Cubic LiYCu4 from first principles

The starting structure is that of YCu4In (F-43m), with In replaced by Li.

The geometry is from PBEsol (GPAW, 550 eV cutoff) under symmetry constraints. Values from the machine-learned potential MACE-MPA-0 and PBE (VASP) follow a separate relaxation.

Computing times, on virtual CPUs of a shared server
Method | k-points | One run
PBEsol (GPAW) | 9×9×9 | 71 s on 2 CPUs
PBE (VASP) | 9×9×9 | not given
r2SCAN (VASP) | 9×9×9 | not given
MACE-MPA-0 | n/a | under 1 s on 1 CPU
One run is the wall time to compute the 6-atom cell from scratch, at fixed geometry with those k-points, plus any analysis of its bands, orbitals and charges, which differs between methods.

The density of states is a broadened average over interpolated bands, and can be 20% or more from the value at the Fermi level itself. The k-mesh alone can make changes of about 3% in the density of states, so its trend here is hardly resolved.

The crystal is cubic (F-43m). Its primitive cell in POSCAR format:
LiYCu4
1.0
-2.4961 3.5301 2.4961
0 0 4.9923
2.4961 3.5301 2.4961
Li Cu Y
1 4 1
Direct
0.75 0.75 0.75
0.871 0.3763 0.3763
0.3763 0.3763 0.3763
0.3763 0.871 0.3763
0.3763 0.3763 0.871
0 0 0

At 0 K, local-orbital LDA in the program SIESTA finds no imaginary vibration at the zone centre.

Property | Method and value
Formation energy (eV/atom) | PBEsol gives −0.190, MACE-MPA-0 gives −0.186, PBE gives −0.198
Volume per atom (Å³) | PBEsol gives 14.66, MACE-MPA-0 gives 15.60, PBE gives 15.38
Bulk modulus (GPa) | MACE-MPA-0 gives 73
Density of states at E_F (states/eV per atom) | PBEsol gives 0.61, PBE gives 0.63
Shear modulus (GPa) | MACE-MPA-0 gives 31
Debye temperature from elasticity (K) | MACE-MPA-0 gives 298
Highest phonon at Γ (cm⁻¹) | MACE-MPA-0 gives 261

It has no band gap in PBEsol, and the states at the Fermi level are mainly Cu d and Cu p. Local-orbital LDA in the program SIESTA disagrees on the bulk modulus, giving 118 GPa.